Cubic PdNi3S4 from first principles

PdNi3S4 was derived from CrNi3S4 (P-43m) by replacing Cr by Zn, then replacing Zn by Pd.

We optimised the atoms and lattice with plane-wave PBEsol in Quantum ESPRESSO, keeping the symmetry. We then ran the hybrid HSE06 (VASP) on the result. For comparison we relaxed it with the machine-learned potential PET-OMat-S and r2SCAN (VASP).

Computing times, on virtual CPUs of a shared Intel Xeon server
Method | k-points | One run
PBEsol (Quantum ESPRESSO) | 7×7×7 | 2.1 min on 2 CPUs
r2SCAN (VASP) | 7×7×7 | not given
HSE06 (VASP) | 6×6×6 | not given
PET-OMat-S | n/a | under 1 s on 1 CPU
PBEsol+DMFT (w2dynamics) | 12×12×12 | not given
One run is the wall time to compute the 8-atom cell from scratch, at fixed geometry with those k-points, plus any analysis of its bands, orbitals and charges, which differs between methods. HSE06 (VASP) takes its exact exchange from every second k-point along each axis. DMFT's k-points and times are for primitive cells, which can have fewer atoms, and one run covers its bands and all the iterations of its loop.

The properties listed below are for a state with no moment on Ni. The formation energy's elemental references include the S8 molecule. HSE06 tends to make a metal's bands too wide and its moments too large, so a GGA is often nearer to measurement. The density of states is a broadened average over interpolated bands, and can be 20% or more from the value at the Fermi level itself.

The crystal is cubic (P-43m). Its primitive cell in JSON:
{"lattice_angstrom": [[4.9886, 0.0, 0.0], [0.0, 4.9886, 0.0], [0.0, 0.0, 4.9886]], "species": ["S", "S", "S", "S", "Pd", "Ni", "Ni", "Ni"], "fractional": [[0.2248, 0.2248, 0.2248], [0.2248, 0.7752, 0.7752], [0.7752, 0.7752, 0.2248], [0.7752, 0.2248, 0.7752], [0.5, 0.5, 0.5], [0.0, 0.5, 0.5], [0.5, 0.0, 0.5], [0.5, 0.5, 0.0]]}

Property | Method and value
Formation energy (eV/atom) | PBEsol gives −0.228, PET-OMat-S gives −0.181, r2SCAN gives −0.230
Volume per atom (Å³) | PBEsol gives 15.52, PET-OMat-S gives 16.64, r2SCAN gives 16.31
Bulk modulus (GPa) | PET-OMat-S gives 49
Density of states at E_F (states/eV per atom) | PBEsol gives 0.91, HSE06 gives 0.37, r2SCAN gives 1.00

It has no band gap in PBEsol, and the states at the Fermi level are mainly Ni d and S p. It has none in HSE06 either. Dynamical mean-field theory (PBEsol+DMFT in w2dynamics; U = 8.5 eV and J = 0.93 eV on Ni d; U = 5.1 eV and J = 0.7 eV on Pd d; a static U of 3 eV on S p) describes the paramagnet at 600 K. Such results depend on U and J, and some true Mott insulators stay metals. The paramagnet is a Fermi liquid. It has a mass enhancement of 1.3 and no large unscreened d moment.

At 0 K, PET-OMat-S finds no imaginary vibration in a supercell of 64 atoms.